Relaxed structures: Ca3Ag2Ga

In Ca3Ag2Ga, every Ga atom was replaced by Al, Si or Ge. Each began in the structure of Ca3Ag2Ga, and the atoms and the lattice relaxed within its symmetry.

Ca3Ag2Ga (P4/mmm), relaxed in rMS-RPBEl (VASP):
{"group": "P4/mmm", "cell": {"a": 3.698, "c": 11.515}, "sites": [["Ag", "2h", 0.5, 0.5, 0.1683], ["Ca", "1a", 0, 0, 0], ["Ca", "2g", 0, 0, 0.334], ["Ga", "1d", 0.5, 0.5, 0.5]]}

Ca3Ag2Ga (P4/mmm), relaxed in AM05 (SIESTA):
{"group": "P4/mmm", "cell": {"a": 3.589, "c": 11.148}, "sites": [["Ag", "2h", 0.5, 0.5, 0.1653], ["Ca", "1a", 0, 0, 0], ["Ca", "2g", 0, 0, 0.3331], ["Ga", "1d", 0.5, 0.5, 0.5]]}

Ca3Ag2Al (P4/mmm), unstable to distortion according to a learned potential, relaxed in r2SCAN+SOC (our DFT code):
{"group": "P4/mmm", "cell": {"a": 3.629, "c": 11.496}, "sites": [["Ag", "2h", 0.5, 0.5, 0.1661], ["Al", "1d", 0.5, 0.5, 0.5], ["Ca", "1a", 0, 0, 0], ["Ca", "2g", 0, 0, 0.3281]]}

Ca3Ag2Al (P4/mmm), unstable to distortion according to a learned potential, relaxed in AM05 (SIESTA):
{"group": "P4/mmm", "cell": {"a": 3.59, "c": 11.313}, "sites": [["Ag", "2h", 0.5, 0.5, 0.1631], ["Al", "1d", 0.5, 0.5, 0.5], ["Ca", "1a", 0, 0, 0], ["Ca", "2g", 0, 0, 0.3273]]}

Ca3Ag2Si (P4/mmm), relaxed in PBEsol (our DFT code):
{"group": "P4/mmm", "cell": {"a": 3.558, "c": 11.045}, "sites": [["Ag", "2h", 0.5, 0.5, 0.1708], ["Ca", "1a", 0, 0, 0], ["Ca", "2g", 0, 0, 0.3416], ["Si", "1d", 0.5, 0.5, 0.5]]}

Ca3Ag2Si (P4/mmm), relaxed in LDA (VASP):
{"group": "P4/mmm", "cell": {"a": 3.501, "c": 10.874}, "sites": [["Ag", "2h", 0.5, 0.5, 0.1704], ["Ca", "1a", 0, 0, 0], ["Ca", "2g", 0, 0, 0.3398], ["Si", "1d", 0.5, 0.5, 0.5]]}

Ca3Ag2Si (P4/mmm), relaxed in r2SCAN+SOC (our DFT code):
{"group": "P4/mmm", "cell": {"a": 3.61, "c": 11.136}, "sites": [["Ag", "2h", 0.5, 0.5, 0.1701], ["Ca", "1a", 0, 0, 0], ["Ca", "2g", 0, 0, 0.3425], ["Si", "1d", 0.5, 0.5, 0.5]]}

Ca3Ag2Si (P4/mmm), relaxed in rMS-RPBEl (VASP):
{"group": "P4/mmm", "cell": {"a": 3.672, "c": 11.322}, "sites": [["Ag", "2h", 0.5, 0.5, 0.1691], ["Ca", "1a", 0, 0, 0], ["Ca", "2g", 0, 0, 0.3428], ["Si", "1d", 0.5, 0.5, 0.5]]}

Ca3Ag2Si (P4/mmm), relaxed in HSE06 (our DFT code):
{"group": "P4/mmm", "cell": {"a": 3.64, "c": 11.284}, "sites": [["Ag", "2h", 0.5, 0.5, 0.1701], ["Ca", "1a", 0, 0, 0], ["Ca", "2g", 0, 0, 0.3433], ["Si", "1d", 0.5, 0.5, 0.5]]}

Ca3Ag2Si (P4/mmm), relaxed in AM05 (SIESTA):
{"group": "P4/mmm", "cell": {"a": 3.56, "c": 11.052}, "sites": [["Ag", "2h", 0.5, 0.5, 0.1676], ["Ca", "1a", 0, 0, 0], ["Ca", "2g", 0, 0, 0.3403], ["Si", "1d", 0.5, 0.5, 0.5]]}

Ca3Ag2Ge (P4/mmm), relaxed in PBEsol (our DFT code):
{"group": "P4/mmm", "cell": {"a": 3.58, "c": 11.055}, "sites": [["Ag", "2h", 0.5, 0.5, 0.1692], ["Ca", "1a", 0, 0, 0], ["Ca", "2g", 0, 0, 0.3394], ["Ge", "1d", 0.5, 0.5, 0.5]]}

Ca3Ag2Ge (P4/mmm), relaxed in LDA (VASP):
{"group": "P4/mmm", "cell": {"a": 3.521, "c": 10.879}, "sites": [["Ag", "2h", 0.5, 0.5, 0.1689], ["Ca", "1a", 0, 0, 0], ["Ca", "2g", 0, 0, 0.338], ["Ge", "1d", 0.5, 0.5, 0.5]]}

Ca3Ag2Ge (P4/mmm), relaxed in r2SCAN+SOC (our DFT code):
{"group": "P4/mmm", "cell": {"a": 3.628, "c": 11.137}, "sites": [["Ag", "2h", 0.5, 0.5, 0.1688], ["Ca", "1a", 0, 0, 0], ["Ca", "2g", 0, 0, 0.341], ["Ge", "1d", 0.5, 0.5, 0.5]]}

Ca3Ag2Ge (P4/mmm), relaxed in rMS-RPBEl (VASP):
{"group": "P4/mmm", "cell": {"a": 3.686, "c": 11.316}, "sites": [["Ag", "2h", 0.5, 0.5, 0.1686], ["Ca", "1a", 0, 0, 0], ["Ca", "2g", 0, 0, 0.3399], ["Ge", "1d", 0.5, 0.5, 0.5]]}

Ca3Ag2Ge (P4/mmm), relaxed in HSE06 (our DFT code):
{"group": "P4/mmm", "cell": {"a": 3.659, "c": 11.322}, "sites": [["Ag", "2h", 0.5, 0.5, 0.1679], ["Ca", "1a", 0, 0, 0], ["Ca", "2g", 0, 0, 0.3394], ["Ge", "1d", 0.5, 0.5, 0.5]]}

Ca3Ag2Ge (P4/mmm), relaxed in AM05 (SIESTA):
{"group": "P4/mmm", "cell": {"a": 3.585, "c": 11.05}, "sites": [["Ag", "2h", 0.5, 0.5, 0.1658], ["Ca", "1a", 0, 0, 0], ["Ca", "2g", 0, 0, 0.3374], ["Ge", "1d", 0.5, 0.5, 0.5]]}

Ca3Ag2Si (P4/mmm), held on the lattice of Ca3Ag2Ga, relaxed in r2SCAN (our DFT code):
{"group": "P4/mmm", "cell": {"a": 3.616, "c": 11.365}, "sites": [["Ag", "2h", 0.5, 0.5, 0.1694], ["Ca", "1a", 0, 0, 0], ["Ca", "2g", 0, 0, 0.3436], ["Si", "1d", 0.5, 0.5, 0.5]]}

Ca3Ag2Si (P4/mmm), held on the lattice of Ca3Ag2Ga, relaxed in PBEsol (our DFT code):
{"group": "P4/mmm", "cell": {"a": 3.578, "c": 11.214}, "sites": [["Ag", "2h", 0.5, 0.5, 0.1703], ["Ca", "1a", 0, 0, 0], ["Ca", "2g", 0, 0, 0.3422], ["Si", "1d", 0.5, 0.5, 0.5]]}

Ca3Ag2Si (P4/mmm), held on the lattice of Ca3Ag2Ga, relaxed in LDA (VASP):
{"group": "P4/mmm", "cell": {"a": 3.515, "c": 11.017}, "sites": [["Ag", "2h", 0.5, 0.5, 0.1701], ["Ca", "1a", 0, 0, 0], ["Ca", "2g", 0, 0, 0.3403], ["Si", "1d", 0.5, 0.5, 0.5]]}

Ca3Ag2Si (P4/mmm), held on the lattice of Ca3Ag2Ga, relaxed in r2SCAN+SOC (our DFT code):
{"group": "P4/mmm", "cell": {"a": 3.616, "c": 11.358}, "sites": [["Ag", "2h", 0.5, 0.5, 0.1694], ["Ca", "1a", 0, 0, 0], ["Ca", "2g", 0, 0, 0.3435], ["Si", "1d", 0.5, 0.5, 0.5]]}

Ca3Ag2Si (P4/mmm), held on the lattice of Ca3Ag2Ga, relaxed in rMS-RPBEl (VASP):
{"group": "P4/mmm", "cell": {"a": 3.698, "c": 11.515}, "sites": [["Ag", "2h", 0.5, 0.5, 0.1689], ["Ca", "1a", 0, 0, 0], ["Ca", "2g", 0, 0, 0.3438], ["Si", "1d", 0.5, 0.5, 0.5]]}

Ca3Ag2Si (P4/mmm), held on the lattice of Ca3Ag2Ga, relaxed in HSE06 (our DFT code):
{"group": "P4/mmm", "cell": {"a": 3.679, "c": 11.468}, "sites": [["Ag", "2h", 0.5, 0.5, 0.1694], ["Ca", "1a", 0, 0, 0], ["Ca", "2g", 0, 0, 0.3443], ["Si", "1d", 0.5, 0.5, 0.5]]}

Ca3Ag2Si (P4/mmm), held on the lattice of Ca3Ag2Ga, relaxed in AM05 (SIESTA):
{"group": "P4/mmm", "cell": {"a": 3.589, "c": 11.147}, "sites": [["Ag", "2h", 0.5, 0.5, 0.1669], ["Ca", "1a", 0, 0, 0], ["Ca", "2g", 0, 0, 0.3407], ["Si", "1d", 0.5, 0.5, 0.5]]}
